Monoclinic Y2Sc2Se3S from first principles

This crystal was derived from YScSe2 (R3m) by replacing 25% of the Se by S in an ordered pattern.

Structure relaxed by r2SCAN in our DFT code. Relaxed separately: the hybrid HSE06 (our DFT code) and PBEsol (our DFT code).

Computing times, on virtual CPUs of a shared AMD EPYC server
Method | k-points | One run
r2SCAN (our DFT code) | 9×6×5 | 2.1 min on 1 CPU
PBEsol (our DFT code) | 9×6×5 | 76 s on 1 CPU
SCAN (VASP) | 9×6×5 | not given
HSE06 (our DFT code) | 7×5×4 | 86 s on 4 CPUs
One run is the wall time to compute the 8-atom cell from scratch, at fixed geometry with those k-points, plus any analysis of its bands, orbitals and charges, which differs between methods.

The formation energy's elemental references include the S8 molecule. HSE06 tends to make a metal's bands too wide and its moments too large, so a GGA is often nearer to measurement. The density of states is a broadened average over interpolated bands, and can be 20% or more from the value at the Fermi level itself.

data_Y2Sc2Se3S
_symmetry_space_group_name_H-M 'Pm'
_symmetry_Int_Tables_number 6
_cell_length_a 6.673
_cell_length_b 3.838
_cell_length_c 7.096
_cell_angle_alpha 90
_cell_angle_beta 108.35
_cell_angle_gamma 90
loop_
_atom_site_label
_atom_site_fract_x
_atom_site_fract_y
_atom_site_fract_z
Sc1 0.1669 0 0.5395
Sc2 0.6922 0.5 0.5332
S1 0.0813 0.5 0.7435
Se1 0.5789 0 0.7373
Se2 0.7612 0 0.2771
Se3 0.2595 0.5 0.2854
Y1 0.0046 0 0.9917
Y2 0.4898 0.5 0.9955

At 0 K, r2SCAN finds no imaginary vibration at the zone centre. Its r2SCAN energy of mixing from YScSe2 and YScS2 in the R3m structure is −15 meV/atom.

Property | r2SCAN | HSE06 | PBEsol
Formation energy (eV/atom) | −2.013 | −1.957 | −1.866
Volume per atom (Å³) | 21.56 | 21.32 | 20.76
Bulk modulus (GPa) | n/a | n/a | 91
Density of states within 0.4 eV of E_F (states/eV per atom) | 0.37 | 0.23 | 0.38
Shear modulus (GPa) | n/a | n/a | 55
Debye temperature from elasticity (K) | n/a | n/a | 384

It has no band gap in r2SCAN, and the states at the Fermi level are mainly Sc d and Y d. It has none in HSE06 either.